SnPb2C3 (Imm2)

SnPb2C3 was derived from SnSi2C3 (Imm2; itself made from SiC by substitution) by replacing Si by Pb.

Structure relaxed by PBEsol in a DFT program. Relaxed separately: the machine-learned potential PET-MAD-S 1.6.

Computing times, on virtual CPUs of a shared Intel Xeon (Granite Rapids) server
Method | k-points | One run
PBEsol | 7×7×7 | 48 s on 1 CPU
r2SCAN | 7×7×7 | 60 s on 1 CPU
PET-MAD-S 1.6 | n/a | under 1 s on 1 CPU
One run is the wall time to compute the 6-atom cell from scratch, at fixed geometry with those k-points, plus any analysis of its bands, orbitals and charges, which differs between methods.

The formation energy's elemental references include diamond-cubic C.

{"space_group": "Imm2 (No. 44)", "abc_angstrom": [3.667, 11.013, 5.192], "angles": [90, 90, 90], "sites": [["C", "2a", 0, 0, 0.983], ["C", "4d", 0, 0.3386, 0.0085], ["Pb", "4d", 0, 0.1656, 0.2498], ["Sn", "2b", 0, 0.5, 0.2502]]}

Sn has 4 C at 2.18 to 2.20 Å; Pb has 4 C at 2.27 to 2.29 Å.

Method | Formation energy (eV/atom) | Volume per atom (Å³) | Bulk modulus (GPa) | Highest TO phonon at Γ (cm⁻¹)
PBEsol | 1.218 | 17.47 | 108 | 603
PET-MAD-S 1.6 | 1.197 | 17.84 | 96 | 585

It has no band gap in PBEsol. The hybrid PBE0 in a DFT program has no result, as its electronic state failed the program's own checks.

At 0 K, PBEsol finds no imaginary vibration at the zone centre. In PBEsol it is unstable against its elements.